Computed properties of YZr2Al6 (P6/mmm)

YZr2Al6 was derived from YSc2Al6 (P6/mmm) by replacing Sc by Zr.

How was it computed?
Structure relaxed by r2SCAN in our DFT code. Relaxed separately: the hybrid HSE06 (our DFT code), PBEsol (our DFT code) and the machine-learned potential MACE-MPA-0.

Computing times, on virtual CPUs of a shared AMD EPYC server
Method | k-points | One run
r2SCAN (our DFT code) | 5×5×9 | 19 s on 1 CPU
r2SCAN (VASP) | 5×5×9 | not given
PBEsol (our DFT code) | 5×5×9 | 13 s on 1 CPU
r2SCAN+SOC (our DFT code) | 5×5×9 | 34 s on 1 CPU
MS-B86bl (VASP) | 5×5×9 | not given
HSE06 (our DFT code) | 5×5×9 | 25 s on 4 CPUs
HISS (our DFT code) | 5×5×9 | 32 s on 4 CPUs
MACE-MPA-0 | n/a | under 1 s on 1 CPU
One run is the wall time to compute the 9-atom cell from scratch, at fixed geometry with those k-points, plus any analysis of its bands, orbitals and charges, which differs between methods.

A machine-learned potential finds that this structure, once disturbed, distorts and gains at least 25 meV per atom. HSE06 tends to make a metal's bands too wide and its moments too large, so a GGA is often nearer to measurement. The density of states is a broadened average over interpolated bands, and can be 20% or more from the value at the Fermi level itself.

Where are the atoms?
The crystal is hexagonal (P6/mmm). Its primitive cell in POSCAR format:
YZr2Al6
1.0
7.7284 0 0
-3.8642 6.693 0
0 0 3.2701
Al Zr Y
6 2 1
Direct
0.336 0 0.5
0.664 0 0.5
0.336 0.336 0.5
0.664 0.664 0.5
0 0.336 0.5
0 0.664 0.5
0.3333 0.6667 0
0.6667 0.3333 0
0 0 0

What does the calculation predict?
Property | r2SCAN | HSE06 | PBEsol | MACE-MPA-0
Formation energy (eV/atom) | −0.505 | −0.516 | −0.466 | −0.448
Volume per atom (Å³) | 18.79 | 18.72 | 18.47 | 18.66
Bulk modulus (GPa) | n/a | 103 | 102 | 95
Density of states at E_F (states/eV per atom) | 0.32 | 0.28 | 0.35 | n/a
Shear modulus (GPa) | n/a | 81 | 76 | 72
Debye temperature from elasticity (K) | n/a | 539 | 521 | 508
Highest phonon at Γ (cm⁻¹) | n/a | 433 | 429 | 433

It has no band gap in r2SCAN. It has none in HSE06 or HISS either.

What is known of its stability?
At 0 K, PBEsol finds no imaginary vibration at the zone centre.